Zn3Hg2S4Te (Imm2)

Zn3Hg2S4Te was derived from Cd3Hg2S4Te (Imm2; itself made from Cd5S4Te by substitution) by replacing Cd by Zn.

The geometry is from HSE06 (VASP, 450 eV cutoff) under symmetry constraints. Values from r2SCAN (VASP) and the machine-learned potential PET-OMat-S follow a separate relaxation.

Computing times, on virtual CPUs of a shared Intel Xeon server
Method | k-points | One run
HSE06 (VASP) | 3×3×3 | 8.3 min on 16 CPUs
r2SCAN (VASP) | 7×7×7 | 3.6 min on 8 CPUs
TPSS (VASP) | 7×7×7 | 19 min on 4 CPUs
mTASK (VASP) | 7×7×7 | 30 min on 4 CPUs
PET-OMat-S | n/a | under 1 s on 1 CPU
One run is the wall time to compute the 10-atom cell from scratch, at fixed geometry with those k-points, plus any analysis of its bands, orbitals and charges, which differs between methods. Semilocal runs correct the energies, forces and stresses of HSE06 (VASP) for a coarse k-mesh, and a single run's time leaves them out.

Spin-orbit coupling is left out of the properties listed below, though the crystal holds Hg and Te. The formation energy's elemental references include the S8 molecule. The HSE06 k-mesh is coarse, which can put its gap about 0.1 eV off.

Property | HSE06 | r2SCAN | PET-OMat-S
Band gap (eV) | 0.71 | 0.19 | n/a
Formation energy (eV/atom) | −0.577 | −0.574 | −0.464
Volume per atom (Å³) | 23.87 | 23.65 | 24.44
Bulk modulus (GPa) | n/a | n/a | 55

In HSE06 the conduction edge is mainly S s, Hg s and Zn s. The force field Stillinger-Weber disagrees on the bulk modulus, giving 79 GPa. mTASK in the program VASP disagrees on the band gap, giving 0.97 eV.

At 0 K, PET-OMat-S finds no imaginary vibration in a supercell of 40 atoms.

{"space_group": "Imm2 (No. 44)", "abc_angstrom": [4.051, 4.08, 28.88], "angles": [90, 90, 90], "sites": [["S", "2b", 0, 0.5, 0.3534], ["S", "2b", 0.5, 0, 0.4611], ["S", "2b", 0.5, 0, 0.0476], ["S", "2b", 0, 0.5, 0.1342], ["Zn", "2a", 0, 0, 0.8097], ["Zn", "2a", 0, 0, 0.0041], ["Zn", "2a", 0, 0, 0.5909], ["Te", "2b", 0.5, 0, 0.2536], ["Hg", "2a", 0, 0, 0.188], ["Hg", "2a", 0, 0, 0.4072]]}